Relaxed structures: Rb3Ge3Br2ClI6

Biaxial strain was applied to Rb3Ge3Br2ClI6 in the (001) plane. Positive strain is tensile. Indices refer to the conventional cell of the ordered crystal (Cm). The atoms and the rest of the lattice relaxed, so that the only stress is the imposed one.

Rb3Ge3Br2ClI6 (Cm), -1.5% biaxial strain in the (001) plane, relaxed in PBEsol (GPAW):
{"group": "Cm", "cell": {"a": 13.248, "b": 8.131, "c": 10.146, "beta": 93.63}, "sites": [["Br", "2a", 0.3502, 0.5, 0.3008], ["Br", "2a", 0.4698, 0, 0.0415], ["Cl", "2a", 0.1913, 0, 0.6291], ["Ge", "2a", 0.0286, 0, 0.5199], ["Ge", "2a", 0.1788, 0.5, 0.1703], ["Ge", "2a", 0.3377, 0, 0.8488], ["I", "4b", 0.1007, 0.2486, 0.3286], ["I", "4b", 0.225, 0.2555, 0.9581], ["I", "4b", 0.4436, 0.2487, 0.6749], ["Rb", "2a", 0.1922, 0.5, 0.6357], ["Rb", "2a", 0.3494, 0, 0.3558], ["Rb", "2a", 0.4874, 0.5, 0.013]]}

Rb3Ge3Br2ClI6 (Cm), -0.75% biaxial strain in the (001) plane, relaxed in PBEsol (GPAW):
{"group": "Cm", "cell": {"a": 13.349, "b": 8.193, "c": 10.058, "beta": 93.56}, "sites": [["Br", "2a", 0.0288, 0.5, 0.9604], ["Br", "2a", 0.1511, 0, 0.698], ["Cl", "2a", 0.3103, 0.5, 0.37], ["Ge", "2a", 0.161, 0.5, 0.1523], ["Ge", "2a", 0.3206, 0, 0.8306], ["Ge", "2a", 0.4712, 0.5, 0.4813], ["I", "4b", 0.0573, 0.2509, 0.3251], ["I", "4b", 0.2731, 0.2454, 0.0399], ["I", "4b", 0.4002, 0.2508, 0.6714], ["Rb", "2a", 0.0113, 0, 0.9874], ["Rb", "2a", 0.152, 0.5, 0.6458], ["Rb", "2a", 0.3084, 0, 0.3632]]}

Rb3Ge3Br2ClI6 (Cm), +0.75% biaxial strain in the (001) plane, relaxed in PBEsol (GPAW):
{"group": "Cm", "cell": {"a": 13.551, "b": 8.316, "c": 9.881, "beta": 93.42}, "sites": [["Br", "2a", 0.3462, 0.5, 0.3041], ["Br", "2a", 0.4735, 0, 0.0366], ["Cl", "2a", 0.1864, 0, 0.632], ["Ge", "2a", 0.0297, 0, 0.5156], ["Ge", "2a", 0.1809, 0.5, 0.1665], ["Ge", "2a", 0.3421, 0, 0.845], ["I", "4b", 0.0979, 0.2501, 0.329], ["I", "4b", 0.2302, 0.253, 0.964], ["I", "4b", 0.4407, 0.2497, 0.6751], ["Rb", "2a", 0.1913, 0.5, 0.6385], ["Rb", "2a", 0.3453, 0, 0.3516], ["Rb", "2a", 0.4912, 0.5, 0.012]]}

Rb3Ge3Br2ClI6 (Cm), +1.5% biaxial strain in the (001) plane, relaxed in PBEsol (GPAW):
{"group": "Cm", "cell": {"a": 13.652, "b": 8.378, "c": 9.789, "beta": 93.36}, "sites": [["Br", "2a", 0.0256, 0.5, 0.9643], ["Br", "2a", 0.1551, 0, 0.6951], ["Cl", "2a", 0.3152, 0.5, 0.3666], ["Ge", "2a", 0.1556, 0.5, 0.157], ["Ge", "2a", 0.3181, 0, 0.8361], ["Ge", "2a", 0.4694, 0.5, 0.4867], ["I", "4b", 0.0607, 0.2504, 0.3244], ["I", "4b", 0.2687, 0.2473, 0.0339], ["I", "4b", 0.4032, 0.2498, 0.6703], ["Rb", "2a", 0.0074, 0, 0.9883], ["Rb", "2a", 0.1561, 0.5, 0.6495], ["Rb", "2a", 0.3083, 0, 0.361]]}

Rb3Ge3Br2ClI6 (Cm), +1.5% biaxial strain in the (001) plane, other dimensions held, relaxed in PBEsol (GPAW):
{"group": "Cm", "cell": {"a": 13.652, "b": 8.378, "c": 9.969, "beta": 93.54}, "sites": [["Br", "2a", 0.346, 0.5, 0.302], ["Br", "2a", 0.4727, 0, 0.0353], ["Cl", "2a", 0.1839, 0, 0.6329], ["Ge", "2a", 0.0286, 0, 0.5182], ["Ge", "2a", 0.1809, 0.5, 0.1698], ["Ge", "2a", 0.3404, 0, 0.8481], ["I", "4b", 0.0996, 0.2507, 0.3281], ["I", "4b", 0.2316, 0.2527, 0.9633], ["I", "4b", 0.4406, 0.2507, 0.6723], ["Rb", "2a", 0.1901, 0.5, 0.6395], ["Rb", "2a", 0.346, 0, 0.3526], ["Rb", "2a", 0.492, 0.5, 0.0119]]}
